TbNi9Al2 (I41/amd)

The starting structure is that of NdCu9Al2 (I41/amd), with Nd replaced by Tb, and Cu replaced by Ni.

VASP relaxed the atoms and the lattice in PBE, with PBE PAW potentials (Al, Ni_pv, Tb_3), a 520 eV cutoff, Gaussian smearing of 0.1 eV and 5×5×5 k-points along the computed cell's own vectors. The spins are collinear and spin–orbit coupling is left out, so no moment has an orbital part. An atom's moment is the part within a sphere round it, so the atoms' moments needn't add up to the cell's.

Computing times, on virtual CPUs of a shared Intel Xeon server
Method | k-points | Work | Runs | Total CPU time
PBE (VASP) | 5×5×5 | 1 cell of 24 atoms, relaxed | 2 | 3.3 h
A total includes any relaxation, mostly from another method's geometry, and further runs for band edges, spin states, other properties or references, whose cells and meshes can differ.

The 4f electrons of Tb are frozen in the core, as in Tb³⁺, so no computed moment includes theirs. By Hund's rules the free ion has 9 μB, from spin and orbit together, and a crystal's field can lower that. The PBE formation energy is against the pure elements, each relaxed by the same method, and has no fitted corrections. In a test on known compounds, such values lay typically 0.05 eV per atom from measured enthalpies, and over 0.18 in one case of ten. It doesn't show whether the crystal is stable against other compounds.

Property | Method and value
Net spin moment of the 24-atom cell, without the 4f electrons of Tb | PBE gives 0.01 μB
Formation energy | PBE gives −0.391 eV/atom
Volume | PBE gives 12.65 Å³ per atom

In PBE the state given has no atom with a moment of 0.1 μB or more, and no gap or one of under 0.1 eV. Its spins started with sizes of 1.5 μB on Ni. The crystal was relaxed from a start with parallel spins. No antiparallel start was tried, and one might keep its moments. The relaxation kept the symmetry of the atoms and their starting spins. Any distortions of under 0.02 Å were then averaged out.

The crystal is tetragonal (I41/amd). Its 24-atom cell in POSCAR format:
TbNi9Al2
1.0
-4.9082 4.9082 3.1509
4.9082 -4.9082 3.1509
4.9082 4.9082 -3.1509
Al Ni Tb
4 18 2
Direct
0.375 0.125 0.75
0.375 0.625 0.25
0.375 0.625 0.75
0.875 0.625 0.25
0.6507 0.821 0.5819
0.2391 0.0688 0.4181
0.5109 0.429 0.3297
0.0993 0.1812 0.6703
0.179 0.3493 0.4181
0.9312 0.7609 0.5819
0.571 0.4891 0.6703
0.8188 0.9007 0.3297
0.0993 0.429 0.9181
0.5109 0.1812 0.0819
0.2391 0.821 0.1703
0.6507 0.0688 0.8297
0.571 0.9007 0.0819
0.8188 0.4891 0.9181
0.179 0.7609 0.8297
0.9312 0.3493 0.1703
0.5 0.5 0
0.25 0.75 0.5
0.75 0.25 0.5
0 0 0

Spin moments in μB, without the 4f electrons of Tb, in the same order of atoms:
PBE: 0.00 0.00 0.00 0.00 0.00 0.00 0.00 0.00 0.00 0.00 0.00 0.00 0.00 0.00 0.00 0.00 0.00 0.00 0.00 0.00 0.00 0.00 0.00 0.00